Relaxed structures: KNaH2

Shear strain was applied to KNaH2 between [110] and [001]. The strain is the decrease of the right angle between them, in hundredths of a radian. Indices refer to the conventional cell of the ordered crystal (P4/mmm). On the cubic axes of the simpler crystal in which Na and K aren't told apart, [001] is of the type <100> and [110] is of the type <100>. Only the atoms relaxed in the strained cells.

KNaH2 (P4/mmm), relaxed in LDA (VASP):
{"group": "P4/mmm", "cell": {"a": 3.647, "c": 5.15}, "sites": [["H", "1a", 0, 0, 0], ["H", "1d", 0.5, 0.5, 0.5], ["K", "1c", 0.5, 0.5, 0], ["Na", "1b", 0, 0, 0.5]]}

KNaH2 (P4/mmm), +1.5% shear strain between [110] and [001], relaxed in LDA (VASP):
{"group": "C2/m", "cell": {"a": 5.158, "b": 5.158, "c": 5.15, "beta": 90.86}, "sites": [["H", "2a", 0, 0, 0], ["H", "2d", 0, 0.5, 0.5], ["K", "2b", 0, 0.5, 0], ["Na", "2c", 0, 0, 0.5]]}

KNaH2 (P4/mmm), +3% shear strain between [110] and [001], relaxed in LDA (VASP):
{"group": "C2/m", "cell": {"a": 5.158, "b": 5.158, "c": 5.151, "beta": 91.72}, "sites": [["H", "2a", 0, 0, 0], ["H", "2d", 0, 0.5, 0.5], ["K", "2b", 0, 0.5, 0], ["Na", "2c", 0, 0, 0.5]]}

KNaH2 (P4/mmm), +4.5% shear strain between [110] and [001], relaxed in LDA (VASP):
{"group": "C2/m", "cell": {"a": 5.159, "b": 5.158, "c": 5.151, "beta": 92.58}, "sites": [["H", "2a", 0, 0, 0], ["H", "2d", 0, 0.5, 0.5], ["K", "2b", 0, 0.5, 0], ["Na", "2c", 0, 0, 0.5]]}
